Relaxed structures: NbWSe3Te

Biaxial strain was applied to NbWSe3Te in the (0001) plane. Positive strain is tensile. The atoms and the rest of the lattice relaxed, so that the only stress is the imposed one.

NbWSe3Te (P3m1), -2% biaxial strain in the (0001) plane, relaxed in rev-vdW-DF2 (VASP):
{"group": "P3m1", "cell": {"a": 3.367, "c": 13.235}, "sites": [["Nb", "1a", 0, 0, 0.2461], ["Se", "1a", 0, 0, 0.8848], ["Se", "1c", "2/3", "1/3", 0.1168], ["Se", "1c", "2/3", "1/3", 0.3757], ["Te", "1a", 0, 0, 0.6162], ["W", "1c", "2/3", "1/3", 0.7604]]}

NbWSe3Te (P3m1), -1% biaxial strain in the (0001) plane, relaxed in rev-vdW-DF2 (VASP):
{"group": "P3m1", "cell": {"a": 3.401, "c": 13.165}, "sites": [["Nb", "1a", 0, 0, 0.2463], ["Se", "1a", 0, 0, 0.8842], ["Se", "1c", "2/3", "1/3", 0.1173], ["Se", "1c", "2/3", "1/3", 0.3756], ["Te", "1a", 0, 0, 0.6164], ["W", "1c", "2/3", "1/3", 0.7603]]}

NbWSe3Te (P3m1), +2% biaxial strain in the (0001) plane, other dimensions held, relaxed in rev-vdW-DF2 (VASP):
{"group": "P3m1", "cell": {"a": 3.504, "c": 13.115}, "sites": [["Nb", "1a", 0, 0, 0.2462], ["Se", "1a", 0, 0, 0.8818], ["Se", "1c", "2/3", "1/3", 0.1192], ["Se", "1c", "2/3", "1/3", 0.3731], ["Te", "1a", 0, 0, 0.6191], ["W", "1c", "2/3", "1/3", 0.7606]]}
